Relaxed structures: ScTaAl4

In ScTaAl4, one Sc atom in 4 was replaced by La or Hf. All runs used one cell of 24 atoms, in which the atoms and the lattice relaxed.

ScTaAl4 (F-43m), relaxed in r2SCAN+rVV10+SOC:
{"group": "F-43m", "cell": {"a": 7.337}, "sites": [["Al", "16e", 0.1246, 0.1246, 0.3754], ["Sc", "4a", 0, 0, 0], ["Ta", "4d", 0.25, 0.25, 0.75]]}

ScTaAl4 (F-43m), relaxed in HSE06:
{"group": "F-43m", "cell": {"a": 7.353}, "sites": [["Al", "16e", 0.1246, 0.1246, 0.3754], ["Sc", "4a", 0, 0, 0], ["Ta", "4d", 0.25, 0.25, 0.75]]}

ScTaAl4 (F-43m), relaxed in HSE03:
{"group": "F-43m", "cell": {"a": 7.357}, "sites": [["Al", "16e", 0.1246, 0.1246, 0.3754], ["Sc", "4a", 0, 0, 0], ["Ta", "4d", 0.25, 0.25, 0.75]]}

La substituting for Sc in ScTaAl4 (F-43m), 1 in 4, relaxed in r2SCAN:
{"group": "P-43m", "cell": {"a": 7.439}, "sites": [["Al", "4e", 0.3766, 0.3766, 0.3766], ["Al", "12i", 0.1284, 0.1284, 0.3818], ["La", "1a", 0, 0, 0], ["Sc", "3c", 0, 0.5, 0.5], ["Ta", "4e", 0.2567, 0.2567, 0.7433]]}

La substituting for Sc in ScTaAl4 (F-43m), 1 in 4, relaxed in PBEsol:
{"group": "P-43m", "cell": {"a": 7.411}, "sites": [["Al", "4e", 0.3765, 0.3765, 0.3765], ["Al", "12i", 0.1282, 0.1282, 0.3813], ["La", "1a", 0, 0, 0], ["Sc", "3c", 0, 0.5, 0.5], ["Ta", "4e", 0.2564, 0.2564, 0.7436]]}

La substituting for Sc in ScTaAl4 (F-43m), 1 in 4, relaxed in r2SCAN+rVV10+SOC:
{"group": "P-43m", "cell": {"a": 7.425}, "sites": [["Al", "4e", 0.3766, 0.3766, 0.3766], ["Al", "12i", 0.1284, 0.1284, 0.3817], ["La", "1a", 0, 0, 0], ["Sc", "3c", 0, 0.5, 0.5], ["Ta", "4e", 0.2566, 0.2566, 0.7434]]}

La substituting for Sc in ScTaAl4 (F-43m), 1 in 4, relaxed in HSE06:
{"group": "P-43m", "cell": {"a": 7.44}, "sites": [["Al", "4e", 0.3767, 0.3767, 0.3767], ["Al", "12i", 0.1282, 0.1282, 0.3816], ["La", "1a", 0, 0, 0], ["Sc", "3c", 0, 0.5, 0.5], ["Ta", "4e", 0.2568, 0.2568, 0.7432]]}

La substituting for Sc in ScTaAl4 (F-43m), 1 in 4, relaxed in HSE03:
{"group": "P-43m", "cell": {"a": 7.445}, "sites": [["Al", "4e", 0.3766, 0.3766, 0.3766], ["Al", "12i", 0.1283, 0.1283, 0.3816], ["La", "1a", 0, 0, 0], ["Sc", "3c", 0, 0.5, 0.5], ["Ta", "4e", 0.2568, 0.2568, 0.7432]]}

Hf substituting for Sc in ScTaAl4 (F-43m), 1 in 4, relaxed in r2SCAN:
{"group": "P-43m", "cell": {"a": 7.34}, "sites": [["Al", "4e", 0.3749, 0.3749, 0.3749], ["Al", "12i", 0.1245, 0.1245, 0.375], ["Hf", "1a", 0, 0, 0], ["Sc", "3c", 0, 0.5, 0.5], ["Ta", "4e", 0.2469, 0.2469, 0.7531]]}

Hf substituting for Sc in ScTaAl4 (F-43m), 1 in 4, relaxed in PBEsol:
{"group": "P-43m", "cell": {"a": 7.318}, "sites": [["Al", "4e", 0.3749, 0.3749, 0.3749], ["Al", "12i", 0.1246, 0.1246, 0.3751], ["Hf", "1a", 0, 0, 0], ["Sc", "3c", 0, 0.5, 0.5], ["Ta", "4e", 0.2469, 0.2469, 0.7531]]}

Hf substituting for Sc in ScTaAl4 (F-43m), 1 in 4, relaxed in r2SCAN+rVV10+SOC:
{"group": "P-43m", "cell": {"a": 7.327}, "sites": [["Al", "4e", 0.3749, 0.3749, 0.3749], ["Al", "12i", 0.1245, 0.1245, 0.375], ["Hf", "1a", 0, 0, 0], ["Sc", "3c", 0, 0.5, 0.5], ["Ta", "4e", 0.2469, 0.2469, 0.7531]]}

Hf substituting for Sc in ScTaAl4 (F-43m), 1 in 4, relaxed in HSE06:
{"group": "P-43m", "cell": {"a": 7.343}, "sites": [["Al", "4e", 0.3749, 0.3749, 0.3749], ["Al", "12i", 0.1246, 0.1246, 0.3751], ["Hf", "1a", 0, 0, 0], ["Sc", "3c", 0, 0.5, 0.5], ["Ta", "4e", 0.2468, 0.2468, 0.7532]]}

Hf substituting for Sc in ScTaAl4 (F-43m), 1 in 4, relaxed in HSE03:
{"group": "P-43m", "cell": {"a": 7.349}, "sites": [["Al", "4e", 0.3749, 0.3749, 0.3749], ["Al", "12i", 0.1246, 0.1246, 0.3751], ["Hf", "1a", 0, 0, 0], ["Sc", "3c", 0, 0.5, 0.5], ["Ta", "4e", 0.2469, 0.2469, 0.7531]]}
